Relaxed structures: HfSSe

In strained HfSSe, one S atom in 9 was replaced by P, Cl or Bi. All runs used one cell of 27 atoms, in which the atoms and the lattice normal to the strained plane relaxed.

P substituting for S in HfSSe (P3m1), under +1.5% of biaxial strain in the (0001) plane, 1 in 9, relaxed in PBE+D3(BJ):
{"group": "R3m", "cell": {"a": 11.145, "c": 17.454}, "sites": [["Hf", "9b", 0.1095, 0.2189, 0.4502], ["Hf", "9b", 0.111, 0.5555, 0.7822], ["Hf", "9b", 0.111, 0.5555, 0.4482], ["P", "3a", 0, 0, 0.5324], ["S", "3a", 0, 0, 0.1942], ["S", "3a", 0, 0, 0.8603], ["S", "18c", 0.0015, 0.334, 0.8608], ["Se", "9b", 0.2217, 0.1109, 0.6894], ["Se", "9b", 0.222, 0.111, 0.0226], ["Se", "9b", 0.2221, 0.4442, 0.0233]]}

Bi substituting for S in HfSSe (P3m1), under +1.5% of biaxial strain in the (0001) plane, 1 in 9, relaxed in PBE+D3(BJ):
{"group": "R3m", "cell": {"a": 11.145, "c": 17.898}, "sites": [["Bi", "3a", 0, 0, 0.5547], ["Hf", "9b", 0.1049, 0.5524, 0.1111], ["Hf", "9b", 0.1093, 0.5547, 0.4505], ["Hf", "9b", 0.1107, 0.2214, 0.114], ["S", "3a", 0, 0, 0.1915], ["S", "3a", 0, 0, 0.8595], ["S", "18c", 0.0006, 0.3345, 0.8585], ["Se", "9b", 0.218, 0.109, 0.6907], ["Se", "9b", 0.2216, 0.4432, 0.6907], ["Se", "9b", 0.2221, 0.111, 0.3575]]}
